Crystal record: Pd6InBi (P4/mmm)

This crystal was derived from Au6InBi (P4/mmm) by replacing Au by Pd.

Method
The geometry is from r2SCAN (our DFT code, 500 eV cutoff) under symmetry constraints. Values from the hybrid HSE06 (our DFT code), PBEsol (VASP) and PBEsol+SOC (our DFT code) follow a separate relaxation.

Computing times, on virtual CPUs of a shared AMD EPYC server
Method | k-points | One run
r2SCAN (our DFT code) | 8×8×4 | 60 s on 1 CPU
PBEsol (VASP) | 8×8×4 | not given
PBEsol+SOC (our DFT code) | 8×8×4 | 63 s on 1 CPU
r2SCAN+SOC (our DFT code) | 8×8×4 | 69 s on 2 CPUs
HSE06 (our DFT code) | 7×7×3 | 29 s on 4 CPUs
One run is the wall time to compute the 8-atom cell from scratch, at fixed geometry with those k-points, plus any analysis of its bands, orbitals and charges, which differs between methods.

HSE06 tends to make a metal's bands too wide and its moments too large, so a GGA is often nearer to measurement. The density of states is a broadened average over interpolated bands, and can be 20% or more from the value at the Fermi level itself.

Structure
data_Pd6InBi
_symmetry_space_group_name_H-M 'P4/mmm'
_symmetry_Int_Tables_number 123
_cell_length_a 4.043
_cell_length_b 4.043
_cell_length_c 8.101
_cell_angle_alpha 90
_cell_angle_beta 90
_cell_angle_gamma 90
loop_
_atom_site_label
_atom_site_fract_x
_atom_site_fract_y
_atom_site_fract_z
In1 0.5 0.5 0
Pd1 0 0 0
Pd2 0 0 0.5
Pd3 0 0.5 0.2443
Bi1 0.5 0.5 0.5

Properties
Property | r2SCAN | HSE06 | PBEsol | PBEsol+SOC
Formation energy (eV/atom) | −0.393 | −0.563 | −0.383 | −0.354
Volume per atom (Å³) | 16.55 | 16.49 | 16.18 | 16.17
Density of states at E_F (states/eV per atom) | 0.23 | 0.13 | 0.29 | 0.30
Highest phonon at Γ (cm⁻¹) | n/a | 187 | n/a | n/a

It has no band gap in r2SCAN, and the states at the Fermi level are mainly Pd d. It has none in HSE06 either.

Stability
At 0 K, HSE06 finds no imaginary vibration at the zone centre.